Relaxed structures: BaRh2Sn

Films of BaRh2Sn with (10-10) faces were cut to different thicknesses. Each has the bulk's composition, and bare surfaces. Indices refer to the conventional cell of the ordered crystal (P63/mmc). The in-plane lattice was held at the bulk's, and all atoms relaxed.

The (10-10) surface of BaRh2Sn (P63/mmc), 3.9 Å film, relaxed in r2SCAN:
8
Lattice="4.5693 0 0 0 11.1955 0 0 0 15.6249" pbc="T T F"
Ba 0 2.799 5.892
Rh 0 7.018 7.455
Rh 0 9.776 7.455
Sn 2.285 0 7.812
Sn 2.285 5.598 7.812
Rh 0 1.42 8.17
Rh 0 4.178 8.17
Ba 0 8.397 9.733

The (10-10) surface of BaRh2Sn (P63/mmc), 3.9 Å film, relaxed in PBEsol:
8
Lattice="4.5467 0 0 0 10.9785 0 0 0 15.6249" pbc="T T F"
Ba 0 2.745 5.885
Rh 0 6.883 7.442
Rh 0 9.585 7.442
Sn 2.273 0 7.812
Sn 2.273 5.489 7.812
Rh 0 1.394 8.182
Rh 0 4.096 8.182
Ba 0 8.234 9.74

The (10-10) surface of BaRh2Sn (P63/mmc), 7.9 Å film, relaxed in r2SCAN:
16
Lattice="4.5693 0 0 0 11.1955 0 0 0 19.5623" pbc="T T F"
Ba 0 2.799 6.428
Rh 0 0.072 6.561
Rh 0 5.526 6.561
Sn 2.285 0.015 7.756
Sn 2.285 5.582 7.756
Ba 0 8.397 8.933
Rh 0 0.374 9.195
Rh 0 5.224 9.195
Rh 2.285 5.972 10.367
Rh 2.285 10.822 10.367
Ba 2.285 2.799 10.63
Sn 0 5.613 11.807
Sn 0 11.18 11.807
Rh 2.285 5.67 13.001
Rh 2.285 11.124 13.001
Ba 2.285 8.397 13.135

The (10-10) surface of BaRh2Sn (P63/mmc), 7.9 Å film, relaxed in PBEsol:
16
Lattice="4.5467 0 0 0 10.9785 0 0 0 19.5623" pbc="T T F"
Ba 0 2.745 6.462
Rh 0 0.075 6.575
Rh 0 5.414 6.575
Sn 2.273 5.501 7.773
Sn 2.273 10.967 7.773
Ba 0 8.234 8.994
Rh 0 0.393 9.193
Rh 0 5.096 9.193
Rh 2.273 5.882 10.37
Rh 2.273 10.585 10.37
Ba 2.273 2.745 10.568
Sn 0 0.012 11.79
Sn 0 5.477 11.79
Rh 2.273 5.564 12.988
Rh 2.273 10.903 12.988
Ba 2.273 8.234 13.1

The (10-10) surface of BaRh2Sn (P63/mmc), 11.8 Å film, relaxed in r2SCAN:
24
Lattice="4.5693 0 0 0 11.1955 0 0 0 23.4997" pbc="T T F"
Ba 0 2.799 6.56
Rh 0 5.751 6.574
Rh 0 11.043 6.574
Sn 2.285 0.063 7.767
Sn 2.285 5.535 7.767
Ba 0 8.397 8.824
Rh 0 0.418 9.153
Rh 0 5.179 9.153
Rh 2.285 5.933 10.405
Rh 2.285 10.86 10.405
Ba 2.285 2.799 10.546
Sn 0 0 11.75
Sn 0 5.598 11.75
Ba 2.285 8.397 12.953
Rh 2.285 0.336 13.095
Rh 2.285 5.262 13.095
Rh 0 6.016 14.347
Rh 0 10.777 14.347
Ba 0 2.799 14.676
Sn 2.285 5.661 15.732
Sn 2.285 11.133 15.732
Rh 0 0.153 16.925
Rh 0 5.445 16.925
Ba 0 8.397 16.94

The (10-10) surface of BaRh2Sn (P63/mmc), 11.8 Å film, relaxed in PBEsol:
24
Lattice="4.5467 0 0 0 10.9785 0 0 0 23.4997" pbc="T T F"
Ba 0 2.745 6.539
Rh 0 5.541 6.593
Rh 0 10.926 6.593
Sn 2.273 0.028 7.795
Sn 2.273 5.462 7.795
Ba 0 8.234 8.926
Rh 0 0.432 9.173
Rh 0 5.057 9.173
Rh 2.273 5.845 10.415
Rh 2.273 10.623 10.415
Ba 2.273 2.745 10.528
Sn 0 0 11.75
Sn 0 5.489 11.75
Ba 2.273 8.234 12.972
Rh 2.273 0.356 13.085
Rh 2.273 5.133 13.085
Rh 0 5.921 14.327
Rh 0 10.547 14.327
Ba 0 2.745 14.574
Sn 2.273 5.517 15.705
Sn 2.273 10.951 15.705
Rh 0 0.052 16.907
Rh 0 5.437 16.907
Ba 0 8.234 16.961
